Relaxed structures: SrCuGa6

In SrCuGa6, a fraction x of the Sr atoms was replaced by La. Every composition used one cell of 16 atoms with 2 of these sites, and the atoms and the lattice relaxed.

SrCuGa6 (P4/mmm), relaxed in r2SCAN (VASP):
{"group": "P4/mmm", "cell": {"a": 4.381, "c": 7.869}, "sites": [["Cu", "1b", 0, 0, 0.5], ["Ga", "2h", 0.5, 0.5, 0.1571], ["Ga", "4i", 0, 0.5, 0.3342], ["Sr", "1a", 0, 0, 0]]}

SrCuGa6 (P4/mmm), relaxed in PBEsol (VASP):
{"group": "P4/mmm", "cell": {"a": 4.349, "c": 7.859}, "sites": [["Cu", "1b", 0, 0, 0.5], ["Ga", "2h", 0.5, 0.5, 0.1558], ["Ga", "4i", 0, 0.5, 0.3339], ["Sr", "1a", 0, 0, 0]]}

SrLaCu2Ga12 (I4/mmm), relaxed in PBEsol (VASP):
{"group": "I4/mmm", "cell": {"a": 6.177, "c": 15.424}, "sites": [["Cu", "4e", 0, 0, 0.2489], ["Ga", "8g", 0, 0.5, 0.0786], ["Ga", "16m", 0.2492, 0.2492, 0.3336], ["La", "2a", 0, 0, 0], ["Sr", "2b", 0, 0, 0.5]]}

LaCuGa6 (P4/mmm), relaxed in PBEsol (VASP):
{"group": "P4/mmm", "cell": {"a": 4.383, "c": 7.591}, "sites": [["Cu", "1b", 0, 0, 0.5], ["Ga", "2h", 0.5, 0.5, 0.1586], ["Ga", "4i", 0, 0.5, 0.3315], ["La", "1a", 0, 0, 0]]}
